Relaxed structures: PtS

The amount of Mo in PtS was varied, by putting it in place of one Pt atom in cells of 40, 16 and 8 atoms. In each cell the atoms and the lattice relaxed.

PtS (P42/mmc), relaxed in WC (GPAW):
{"group": "P4_2/mmc", "cell": {"a": 3.477, "c": 6.091}, "sites": [["Pt", "2c", 0, 0.5, 0], ["S", "2e", 0, 0, 0.25]]}

Mo substituting for Pt in PtS (P42/mmc), 5% Mo, spin-polarized, relaxed in r2SCAN (our DFT code) (doubtful: the cells may differ in a second way, such as a distortion that only some of them made, so their differences needn't come from the stated change):
40
Lattice="7.0133 -3.4734 6.0951 -3.5204 -6.9742 -6.0951 3.5204 6.9742 -6.0951" pbc="T T T"
Pt 1.731 0.024 -9.187
S 0.007 -3.448 -7.63
S 3.476 0 -7.63
Pt 0.003 -5.221 -6.102
Pt 0.016 -1.709 -6.102
Pt 3.419 -1.738 -6.102
Pt 3.494 1.754 -6.102
Pt 3.463 5.261 -6.102
S 0.002 -7 -4.577
S 3.475 -3.476 -4.573
S 0.007 -3.448 -4.574
S 6.97 -3.411 -4.626
S 6.992 -0.073 -4.627
S 3.476 0 -4.573
S 3.489 3.501 -4.579
Pt 5.242 -3.434 -3.059
Pt 5.256 -0.059 -3.069
Pt 5.256 3.494 -3.066
Pt 1.736 -7.034 -3.04
Pt 5.232 -6.97 -3.023
Pt 1.736 -3.48 -3.043
Pt 1.731 0.024 -3.016
S 3.471 -7.047 -1.481
S -0.031 -3.473 -1.53
S 3.49 -3.516 -1.528
S 7.005 -3.446 -1.549
S 3.522 -0.025 -1.532
S 7.007 0.005 -1.55
S 6.996 3.498 -1.535
Mo 4.318 -8.722 -0.007
Pt 3.452 -5.275 -0.007
Pt 3.508 -1.772 -0.007
Pt 7.027 -1.718 -0.007
Pt 6.978 1.751 -0.007
S 3.49 -3.516 1.515
S 7.005 -3.446 1.536
S 7.007 0.005 1.536
Pt 5.232 -6.97 3.009
Pt 5.242 -3.434 3.046
S 6.97 -3.411 4.613

Mo substituting for Pt in PtS (P42/mmc), 5% Mo, spin-polarized, relaxed in PBEsol (our DFT code) (doubtful: the cells may differ in a second way, such as a distortion that only some of them made, so their differences needn't come from the stated change):
40
Lattice="6.9699 -3.4461 6.0495 -3.5025 -6.9272 -6.0495 3.5025 6.9272 -6.0495" pbc="T T T"
Pt 1.722 0.056 -9.137
S 0.014 -3.414 -7.575
S 3.438 -0.001 -7.575
Mo -2.627 -5.218 -6.056
Pt 0.047 -5.18 -6.056
Pt 0.033 -1.686 -6.056
Pt 3.332 -1.725 -6.056
Pt 3.46 1.745 -6.056
Pt 3.423 5.241 -6.056
S 6.924 -3.359 -4.603
S 6.958 -0.097 -4.602
S 0.013 -6.955 -4.543
S 0.014 -3.414 -4.537
S 3.438 -3.449 -4.537
S 3.438 -0.001 -4.537
S 3.459 3.483 -4.547
Pt 5.224 -0.102 -3.059
Pt 5.224 3.474 -3.053
Pt 1.721 -7.03 -3.003
Pt 5.199 -6.945 -2.992
Pt 1.722 -3.454 -3.009
Pt 5.207 -3.369 -3.045
Pt 1.722 0.056 -2.975
S 3.456 -7.025 -1.461
S 3.475 -3.5 -1.515
S -0.043 -3.444 -1.516
S 6.965 -3.405 -1.549
S 3.515 -0.028 -1.519
S 6.962 -0.001 -1.547
S 6.94 3.479 -1.526
Pt 3.444 -5.256 -0.007
Pt 3.496 -1.766 -0.007
Pt 6.991 -1.701 -0.007
Pt 6.912 1.739 -0.007
S 3.475 -3.5 1.502
S 6.965 -3.405 1.535
S 6.962 -0.001 1.534
Pt 5.199 -6.945 2.979
Pt 5.207 -3.369 3.032
S 6.924 -3.359 4.59

Mo substituting for Pt in PtS (P42/mmc), 12.5% Mo, spin-polarized, relaxed in r2SCAN (our DFT code):
{"group": "Imm2", "cell": {"a": 7.063, "b": 12.387, "c": 6.977}, "sites": [["Mo", "2b", 0, 0.5, 0.2081], ["Pt", "2a", 0, 0, 0.2517], ["Pt", "2a", 0, 0, 0.7552], ["Pt", "2b", 0, 0.5, 0.7701], ["Pt", "8e", 0.2412, 0.2515, 0.5043], ["S", "8e", 0.2391, 0.1281, 0.7515], ["S", "8e", 0.2487, 0.1244, 0.2566]]}

Mo substituting for Pt in PtS (P42/mmc), 12.5% Mo, spin-polarized, relaxed in PBEsol (our DFT code):
{"group": "Imm2", "cell": {"a": 6.949, "b": 12.319, "c": 6.913}, "sites": [["Mo", "2b", 0, 0.5, 0.189], ["Pt", "2a", 0, 0, 0.2402], ["Pt", "2a", 0, 0, 0.7664], ["Pt", "2b", 0, 0.5, 0.779], ["Pt", "8e", 0.2297, 0.2516, 0.5055], ["S", "8e", 0.2435, 0.1271, 0.7527], ["S", "8e", 0.2483, 0.1249, 0.2569]]}

Mo substituting for Pt in PtS (P42/mmc), 25% Mo, relaxed in r2SCAN (our DFT code) (doubtful: the cells may differ in a second way, such as a distortion that only some of them made, so their differences needn't come from the stated change):
{"group": "Fmm2", "cell": {"a": 6.888, "b": 12.173, "c": 7.103}, "sites": [["Mo", "4a", 0, 0, 0.8513], ["Pt", "4a", 0, 0, 0.2205], ["Pt", "8b", 0.25, 0.25, 0.4825], ["S", "16e", 0.2406, 0.1233, 0.7359]]}

Mo substituting for Pt in PtS (P42/mmc), 25% Mo, relaxed in PBEsol (our DFT code) (doubtful: the cells may differ in a second way, such as a distortion that only some of them made, so their differences needn't come from the stated change):
{"group": "Fmm2", "cell": {"a": 6.756, "b": 12.027, "c": 7.131}, "sites": [["Mo", "4a", 0, 0, 0.8554], ["Pt", "4a", 0, 0, 0.2231], ["Pt", "8b", 0.25, 0.25, 0.4805], ["S", "16e", 0.2382, 0.1241, 0.7353]]}

Mo substituting for Pt in PtS (P42/mmc), 25% Mo, relaxed in WC (GPAW) (doubtful: the cells may differ in a second way, such as a distortion that only some of them made, so their differences needn't come from the stated change):
{"group": "Fmm2", "cell": {"a": 6.759, "b": 12.095, "c": 7.133}, "sites": [["Mo", "4a", 0, 0, 0.8549], ["Pt", "4a", 0, 0, 0.2229], ["Pt", "8b", 0.25, 0.25, 0.4806], ["S", "16e", 0.2381, 0.124, 0.7354]]}
